Relaxed structures: Ti2MoWSi8

In Ti2MoWSi8, every Ti atom was replaced by Ni, Zr, Hf or Ta. Each began in the structure of Ti2MoWSi8, and the atoms and the lattice relaxed within its symmetry.

Hf2MoWSi8 (C222), held on the lattice of Ti2MoWSi8, relaxed in PBE (VASP):
{"group": "C222", "cell": {"a": 8.29, "b": 8.568, "c": 4.687}, "sites": [["Hf", "4k", 0.25, 0.25, 0.7513], ["Mo", "2d", 0, 0, 0.5], ["Si", "4e", 0.1536, 0, 0], ["Si", "4f", 0.1536, 0.5, 0.5], ["Si", "8l", 0.097, 0.2497, 0.2512], ["W", "2b", 0, 0.5, 0]]}
